Relaxed structures: Ga5AsSb4

In Ga5AsSb4, every As atom was replaced by N or P. Each began in the structure of Ga5AsSb4, and the atoms and the lattice relaxed within its symmetry.

Ga5NSb4 (Cm), unstable to distortion according to a learned potential, relaxed in PBEsol:
{"group": "Cm", "cell": {"a": 13.491, "b": 4.123, "c": 10.038, "beta": 120.24}, "sites": [["Ga", "2a", 0.1098, 0.5, 0.4096], ["Ga", "2a", 0.2341, 0, 0.8607], ["Ga", "2a", 0.2897, 0.5, 0.1392], ["Ga", "2a", 0.4106, 0, 0.5924], ["Ga", "2a", 0.4545, 0.5, 0.9914], ["N", "2a", 0.2968, 0.5, 0.9498], ["Sb", "2a", 0.0103, 0, 0.7694], ["Sb", "2a", 0.0891, 0.5, 0.1356], ["Sb", "2a", 0.2136, 0, 0.582], ["Sb", "2a", 0.3915, 0, 0.3198]]}

Ga5PSb4 (Cm), relaxed in PBEsol:
{"group": "Cm", "cell": {"a": 13.992, "b": 4.229, "c": 10.345, "beta": 119.53}, "sites": [["Ga", "2a", 0.0171, 0, 0.0022], ["Ga", "2a", 0.096, 0.5, 0.4034], ["Ga", "2a", 0.2037, 0, 0.8233], ["Ga", "2a", 0.2872, 0.5, 0.1765], ["Ga", "2a", 0.3961, 0, 0.5953], ["P", "2a", 0.2018, 0, 0.0512], ["Sb", "2a", 0.1031, 0.5, 0.6624], ["Sb", "2a", 0.2947, 0.5, 0.4374], ["Sb", "2a", 0.4042, 0, 0.8548], ["Sb", "2a", 0.4961, 0.5, 0.2434]]}
